Computed properties of Zr3Pd2Cu (Cmmm)

This crystal was modelled from Zr3Co2Cu (Cmmm) by replacing Co by Pd.

We optimised the atoms and lattice with plane-wave r2SCAN in VASP, keeping the symmetry. We then ran vdW-DF3-opt2 (Quantum ESPRESSO) on the result. For comparison we relaxed it with PBEsol (VASP) and the machine-learned potential SevenNet-l3i5.

Computing times, on virtual CPUs of a shared Intel Xeon server
Method | k-points | One run
r2SCAN (VASP) | 9×9×12 | not given
PBEsol (VASP) | 9×9×12 | not given
vdW-DF3-opt2 (Quantum ESPRESSO) | 9×9×12 | 4.6 min on 8 CPUs
SevenNet-l3i5 | n/a | under 1 s on 1 CPU
One run is the wall time to compute the 6-atom cell from scratch, at fixed geometry with those k-points, plus any analysis of its bands, orbitals and charges, which differs between methods.

A machine-learned potential finds that this structure, once disturbed, distorts and gains at least 29 meV per atom. vdW-DF3-opt2 is a nonlocal van der Waals functional of the third generation, whose exchange and kernel were fitted together to molecular dimers. The density of states is a broadened average over interpolated bands, and can be 20% or more from the value at the Fermi level itself.

Property | Method and value
Formation energy (eV/atom) | r2SCAN gives −0.435, PBEsol gives −0.440, SevenNet-l3i5 gives −0.434
Volume per atom (Å³) | r2SCAN gives 18.15, PBEsol gives 17.64, SevenNet-l3i5 gives 18.47
Bulk modulus (GPa) | SevenNet-l3i5 gives 137
Density of states at E_F (states/eV per atom) | r2SCAN gives 1.00, PBEsol gives 1.04, vdW-DF3-opt2 gives 1.09

It has no band gap in r2SCAN, and the states at the Fermi level are mainly Zr d and Pd d.

At 0 K, SevenNet-l3i5 finds it unstable, with imaginary vibration at the zone centre (down to 34i cm⁻¹).

The crystal is orthorhombic (Cmmm). Its primitive cell in JSON:
{"lattice_angstrom": [[2.2813, -6.8919, 0.0], [2.2813, 6.8919, 0.0], [0.0, 0.0, 3.4632]], "species": ["Pd", "Pd", "Cu", "Zr", "Zr", "Zr"], "fractional": [[0.8308, 0.1692, 0.5], [0.1692, 0.8308, 0.5], [0.5, 0.5, 0.5], [0.0, 0.0, 0.0], [0.6626, 0.3374, 0.0], [0.3374, 0.6626, 0.0]]}